CoRh6Pd (P4/mmm)

This crystal was derived from FeRh6Pt (P4/mmm) by replacing Fe by Co, then replacing Pt by Pd.

PBEsol: plane-wave DFT, gave the structure
HSE06: hybrid DFT, at the PBEsol geometry
PET-OMat-S: machine-learned potential, relaxed for itself
r2SCAN: meta-GGA DFT, relaxed for itself

Computing times, on virtual CPUs of a shared AMD EPYC server
Method | k-points | One run
PBEsol | 6×6×6 | 2.5 min on 1 CPU
r2SCAN | 6×6×6 | 78 s on 2 CPUs
HSE06 | 6×6×6 | 2.1 min on 16 CPUs
HISS | 6×6×6 | 2.1 min on 16 CPUs
PET-OMat-S | n/a | under 1 s on 1 CPU
One run is the wall time to compute the 16-atom cell from scratch, at fixed geometry with those k-points, plus any analysis of its bands, orbitals and charges, which differs between methods.

HSE06 tends to make a metal's bands too wide and its moments too large, so a GGA is often nearer to measurement. The density of states is a broadened average over interpolated bands, and can be 20% or more from the value at the Fermi level itself. Bulk CoRh6Pd was computed with one antiparallel order, which can lower its symmetry. At its relaxed geometry under PBEsol, the parallel order ends within 15 meV per magnetic atom, so the true order is left open.

The crystal is tetragonal, P4/mmm (No. 123), with a = 5.328 Å, c = 3.753 Å. Its sites are Co 1a (0, 0, 0); Rh 2f (0, 1/2, 0), 4k (0.244, 0.244, 1/2); Pd 1c (1/2, 1/2, 0).

Property | Method and value
Formation energy (eV/atom) | PBEsol gives 0.074, PET-OMat-S gives 0.067
Spin moment per atom (μB) | PBEsol gives 0.00, HSE06 gives 0.37, r2SCAN gives 0.08
Volume per atom (Å³) | PBEsol gives 13.32, PET-OMat-S gives 13.87
Bulk modulus (GPa) | PBEsol gives 268, PET-OMat-S gives 214
Density of states within 0.4 eV of E_F (states/eV per atom) | PBEsol gives 1.48, HSE06 gives 0.81, r2SCAN gives 1.34
Shear modulus (GPa) | PBEsol gives 139, PET-OMat-S gives 111
Debye temperature from elasticity (K) | PBEsol gives 472, PET-OMat-S gives 426

It has no band gap in PBEsol, and the states at the Fermi level are mainly Rh d. It has none in HSE06 or HISS either.

At 0 K, PBEsol finds no imaginary vibration at the zone centre. In PBEsol it is unstable against its elements.